InBi4Se7 (P-3m1)

The starting structure is a calculated one from the Alexandria database (agm002315722).

Our DFT code relaxed the cell in r2SCAN+D3(BJ), with our DFT code's soft PAW datasets, plane waves to 500 eV, Gaussian smearing of 0.1 eV. A copy was also relaxed with rVV10 (our DFT code).

Computing times, on virtual CPUs of a shared AMD EPYC server
Method | k-points | One run
r2SCAN+D3(BJ) (our DFT code) | 9×9×2 | 98 s on 1 CPU
r2SCAN+D3(BJ) (VASP) | 9×9×2 | not given
rVV10 (our DFT code) | 9×9×2 | 71 s on 1 CPU
r2SCAN-L (VASP) | 9×9×2 | not given
r2SCAN+rVV10 (our DFT code) | 9×9×2 | 56 s on 4 CPUs
HSE06+D3(BJ) (our DFT code) | 9×9×2 | 70 s on 12 CPUs
HISS+SOC (our DFT code) | 9×9×2 | 5.5 min on 16 CPUs
One run is the wall time to compute the 12-atom cell from scratch, at fixed geometry with those k-points, plus any analysis of its bands, orbitals and charges, which differs between methods.

The density of states is a broadened average over interpolated bands, and can be 20% or more from the value at the Fermi level itself. A review of the runs doubts the density of states, as the average over energy may be far from the value at the Fermi level itself, and can even change the other way.

Formation energy (eV/atom): r2SCAN+D3(BJ) gives −0.440, rVV10 gives −0.377
Volume per atom (Å³): r2SCAN+D3(BJ) gives 28.34, rVV10 gives 29.44
Bulk modulus (GPa): rVV10 gives 38
Density of states within 0.4 eV of E_F (states/eV per atom): r2SCAN+D3(BJ) gives 0.24, rVV10 gives 0.25
Shear modulus (GPa): rVV10 gives 17
Highest phonon at Γ (cm⁻¹): rVV10 gives 166

It has no band gap in r2SCAN+D3(BJ), and the states at the Fermi level are mainly Se p and In s. It has none in HSE06+D3(BJ) or HISS+SOC either. The tight-binding model GFN1-xTB disagrees on the volume per atom, giving 25.39 Å³.

At 0 K, rVV10 finds no imaginary vibration at the zone centre.

Trigonal, P-3m1 (No. 164), with a = 4.148 Å, c = 22.817 Å
Se 1b (0, 0, 1/2), 2c (0, 0, 0.2253), 2d (2/3, 1/3, 0.3477), 2d (2/3, 1/3, 0.0710)
In 1a (0, 0, 0)
Bi 2d (1/3, 2/3, 0.1584), 2d (1/3, 2/3, 0.4155)